Relaxed structures: Li2S

In Li2S, a fraction x of the S atoms was replaced by Se. Every composition used one cell of 12 atoms with 4 of these sites, and the atoms and the lattice relaxed.

Li8SeS3 (Pm-3m), relaxed in WC (SIESTA):
{"group": "Pm-3m", "cell": {"a": 5.79}, "sites": [["Li", "8g", 0.2541, 0.2541, 0.2541], ["S", "3c", 0, 0.5, 0.5], ["Se", "1a", 0, 0, 0]]}

Li4SeS (P4/mmm), relaxed in PBE (VASP):
{"group": "P4/mmm", "cell": {"a": 4.136, "c": 5.865}, "sites": [["Li", "4i", 0, 0.5, 0.2588], ["S", "1d", 0.5, 0.5, 0.5], ["Se", "1a", 0, 0, 0]]}

Li4SeS (P4/mmm), relaxed in SCAN (GPAW):
{"group": "P4/mmm", "cell": {"a": 4.132, "c": 5.857}, "sites": [["Li", "4i", 0, 0.5, 0.2583], ["S", "1d", 0.5, 0.5, 0.5], ["Se", "1a", 0, 0, 0]]}

Li4SeS (P4/mmm), relaxed in WC (SIESTA):
{"group": "P4/mmm", "cell": {"a": 4.14, "c": 5.872}, "sites": [["Li", "4i", 0, 0.5, 0.2584], ["S", "1d", 0.5, 0.5, 0.5], ["Se", "1a", 0, 0, 0]]}

Li8Se3S (Pm-3m), relaxed in WC (SIESTA):
{"group": "Pm-3m", "cell": {"a": 5.93}, "sites": [["Li", "8g", 0.2543, 0.2543, 0.2543], ["S", "1b", 0.5, 0.5, 0.5], ["Se", "3d", 0, 0, 0.5]]}

Li2Se (Fm-3m), relaxed in WC (SIESTA):
{"group": "Fm-3m", "cell": {"a": 5.998}, "sites": [["Li", "8c", 0.25, 0.25, 0.25], ["Se", "4a", 0, 0, 0]]}
